Relaxed structures: Ag3Te2

In Ag3Te2, every Ag atom was replaced by Li or Cu. Each began in the structure of Ag3Te2, and the atoms and the lattice relaxed within its symmetry.

Ag3Te2 (P-3m1), relaxed in PBEsol (our DFT code):
{"group": "P-3m1", "cell": {"a": 4.258, "c": 7.461}, "sites": [["Ag", "1a", 0, 0, 0], ["Ag", "2d", "1/3", "2/3", 0.4058], ["Te", "2d", "1/3", "2/3", 0.7869]]}

Ag3Te2 (P-3m1), relaxed in PBEsol+D3(BJ) (GPAW):
{"group": "P-3m1", "cell": {"a": 4.181, "c": 7.362}, "sites": [["Ag", "1a", 0, 0, 0], ["Ag", "2d", "1/3", "2/3", 0.405], ["Te", "2d", "1/3", "2/3", 0.7891]]}

Ag3Te2 (P-3m1), relaxed in rMS-RPBEl (VASP):
{"group": "P-3m1", "cell": {"a": 4.323, "c": 7.481}, "sites": [["Ag", "1a", 0, 0, 0], ["Ag", "2d", "1/3", "2/3", 0.4035], ["Te", "2d", "1/3", "2/3", 0.7848]]}

Ag3Te2 (P-3m1), relaxed in r2SCAN+D4 (VASP):
{"group": "P-3m1", "cell": {"a": 4.301, "c": 7.551}, "sites": [["Ag", "1a", 0, 0, 0], ["Ag", "2d", "1/3", "2/3", 0.4055], ["Te", "2d", "1/3", "2/3", 0.7845]]}

Ag3Te2 (P-3m1), relaxed in HSE06 (our DFT code):
{"group": "P-3m1", "cell": {"a": 4.363, "c": 7.531}, "sites": [["Ag", "1a", 0, 0, 0], ["Ag", "2d", "1/3", "2/3", 0.4019], ["Te", "2d", "1/3", "2/3", 0.7829]]}

Ag3Te2 (P-3m1), relaxed in HISS (our DFT code):
{"group": "P-3m1", "cell": {"a": 4.363, "c": 7.544}, "sites": [["Ag", "1a", 0, 0, 0], ["Ag", "2d", "1/3", "2/3", 0.4016], ["Te", "2d", "1/3", "2/3", 0.7807]]}

Ag3Te2 (P-3m1), relaxed in LDA (SIESTA):
{"group": "P-3m1", "cell": {"a": 4.234, "c": 7.417}, "sites": [["Ag", "1a", 0, 0, 0], ["Ag", "2d", "1/3", "2/3", 0.4053], ["Te", "2d", "1/3", "2/3", 0.7894]]}

Li3Te2 (P-3m1), unstable to distortion according to a learned potential, relaxed in PBEsol (our DFT code):
{"group": "P-3m1", "cell": {"a": 4.655, "c": 6.006}, "sites": [["Li", "1a", 0, 0, 0], ["Li", "2d", "1/3", "2/3", 0.2899], ["Te", "2d", "1/3", "2/3", 0.7624]]}

Li3Te2 (P-3m1), unstable to distortion according to a learned potential, relaxed in PBEsol+D3(BJ) (GPAW):
{"group": "P-3m1", "cell": {"a": 4.582, "c": 5.832}, "sites": [["Li", "1a", 0, 0, 0], ["Li", "2d", "1/3", "2/3", 0.283], ["Te", "2d", "1/3", "2/3", 0.7593]]}

Li3Te2 (P-3m1), unstable to distortion according to a learned potential, relaxed in r2SCAN+D4 (VASP):
{"group": "P-3m1", "cell": {"a": 4.66, "c": 6.218}, "sites": [["Li", "1a", 0, 0, 0], ["Li", "2d", "1/3", "2/3", 0.3048], ["Te", "2d", "1/3", "2/3", 0.7639]]}

Li3Te2 (P-3m1), unstable to distortion according to a learned potential, relaxed in HSE06 (our DFT code):
{"group": "P-3m1", "cell": {"a": 4.645, "c": 6.188}, "sites": [["Li", "1a", 0, 0, 0], ["Li", "2d", "1/3", "2/3", 0.2987], ["Te", "2d", "1/3", "2/3", 0.7632]]}

Li3Te2 (P-3m1), unstable to distortion according to a learned potential, relaxed in HISS (our DFT code):
{"group": "P-3m1", "cell": {"a": 4.647, "c": 6.235}, "sites": [["Li", "1a", 0, 0, 0], ["Li", "2d", "1/3", "2/3", 0.3021], ["Te", "2d", "1/3", "2/3", 0.7639]]}

Li3Te2 (P-3m1), unstable to distortion according to a learned potential, relaxed in LDA (SIESTA):
{"group": "P-3m1", "cell": {"a": 4.61, "c": 5.981}, "sites": [["Li", "1a", 0, 0, 0], ["Li", "2d", "1/3", "2/3", 0.289], ["Te", "2d", "1/3", "2/3", 0.7606]]}

Cu3Te2 (P-3m1), relaxed in PBEsol (our DFT code):
{"group": "P-3m1", "cell": {"a": 3.924, "c": 7.042}, "sites": [["Cu", "1a", 0, 0, 0], ["Cu", "2d", "1/3", "2/3", 0.4152], ["Te", "2d", "1/3", "2/3", 0.7805]]}

Cu3Te2 (P-3m1), relaxed in PBEsol+D3(BJ) (GPAW):
{"group": "P-3m1", "cell": {"a": 3.857, "c": 6.958}, "sites": [["Cu", "1a", 0, 0, 0], ["Cu", "2d", "1/3", "2/3", 0.4142], ["Te", "2d", "1/3", "2/3", 0.7827]]}

Cu3Te2 (P-3m1), relaxed in rMS-RPBEl (VASP):
{"group": "P-3m1", "cell": {"a": 3.952, "c": 7.066}, "sites": [["Cu", "1a", 0, 0, 0], ["Cu", "2d", "1/3", "2/3", 0.4141], ["Te", "2d", "1/3", "2/3", 0.78]]}

Cu3Te2 (P-3m1), relaxed in r2SCAN+D4 (VASP):
{"group": "P-3m1", "cell": {"a": 3.964, "c": 7.069}, "sites": [["Cu", "1a", 0, 0, 0], ["Cu", "2d", "1/3", "2/3", 0.4141], ["Te", "2d", "1/3", "2/3", 0.7779]]}

Cu3Te2 (P-3m1), relaxed in HSE06 (our DFT code):
{"group": "P-3m1", "cell": {"a": 4.012, "c": 7.128}, "sites": [["Cu", "1a", 0, 0, 0], ["Cu", "2d", "1/3", "2/3", 0.411], ["Te", "2d", "1/3", "2/3", 0.7758]]}

Cu3Te2 (P-3m1), relaxed in HISS (our DFT code):
{"group": "P-3m1", "cell": {"a": 4.015, "c": 7.124}, "sites": [["Cu", "1a", 0, 0, 0], ["Cu", "2d", "1/3", "2/3", 0.4105], ["Te", "2d", "1/3", "2/3", 0.7737]]}

Cu3Te2 (P-3m1), relaxed in LDA (SIESTA):
{"group": "P-3m1", "cell": {"a": 3.909, "c": 7.058}, "sites": [["Cu", "1a", 0, 0, 0], ["Cu", "2d", "1/3", "2/3", 0.416], ["Te", "2d", "1/3", "2/3", 0.7824]]}

Cu3Te2 (P-3m1), held on the lattice of Ag3Te2, relaxed in r2SCAN (our DFT code):
{"group": "P-3m1", "cell": {"a": 4.331, "c": 7.588}, "sites": [["Cu", "1a", 0, 0, 0], ["Cu", "2d", "1/3", "2/3", 0.4146], ["Te", "2d", "1/3", "2/3", 0.7585]]}

Cu3Te2 (P-3m1), held on the lattice of Ag3Te2, relaxed in PBEsol (our DFT code):
{"group": "P-3m1", "cell": {"a": 4.258, "c": 7.461}, "sites": [["Cu", "1a", 0, 0, 0], ["Cu", "2d", "1/3", "2/3", 0.4169], ["Te", "2d", "1/3", "2/3", 0.7653]]}

Cu3Te2 (P-3m1), held on the lattice of Ag3Te2, relaxed in PBEsol+D3(BJ) (GPAW):
{"group": "P-3m1", "cell": {"a": 4.183, "c": 7.361}, "sites": [["Cu", "1a", 0, 0, 0], ["Cu", "2d", "1/3", "2/3", 0.4156], ["Te", "2d", "1/3", "2/3", 0.7699]]}

Cu3Te2 (P-3m1), held on the lattice of Ag3Te2, relaxed in r2SCAN+D4 (VASP):
{"group": "P-3m1", "cell": {"a": 4.301, "c": 7.551}, "sites": [["Cu", "1a", 0, 0, 0], ["Cu", "2d", "1/3", "2/3", 0.4147], ["Te", "2d", "1/3", "2/3", 0.7607]]}

Cu3Te2 (P-3m1), held on the lattice of Ag3Te2, relaxed in HSE06 (our DFT code):
{"group": "P-3m1", "cell": {"a": 4.363, "c": 7.53}, "sites": [["Cu", "1a", 0, 0, 0], ["Cu", "2d", "1/3", "2/3", 0.408], ["Te", "2d", "1/3", "2/3", 0.7568]]}

Cu3Te2 (P-3m1), held on the lattice of Ag3Te2, relaxed in HISS (our DFT code):
{"group": "P-3m1", "cell": {"a": 4.363, "c": 7.546}, "sites": [["Cu", "1a", 0, 0, 0], ["Cu", "2d", "1/3", "2/3", 0.4072], ["Te", "2d", "1/3", "2/3", 0.7538]]}

Cu3Te2 (P-3m1), held on the lattice of Ag3Te2, relaxed in LDA (SIESTA):
{"group": "P-3m1", "cell": {"a": 4.235, "c": 7.417}, "sites": [["Cu", "1a", 0, 0, 0], ["Cu", "2d", "1/3", "2/3", 0.4168], ["Te", "2d", "1/3", "2/3", 0.7704]]}
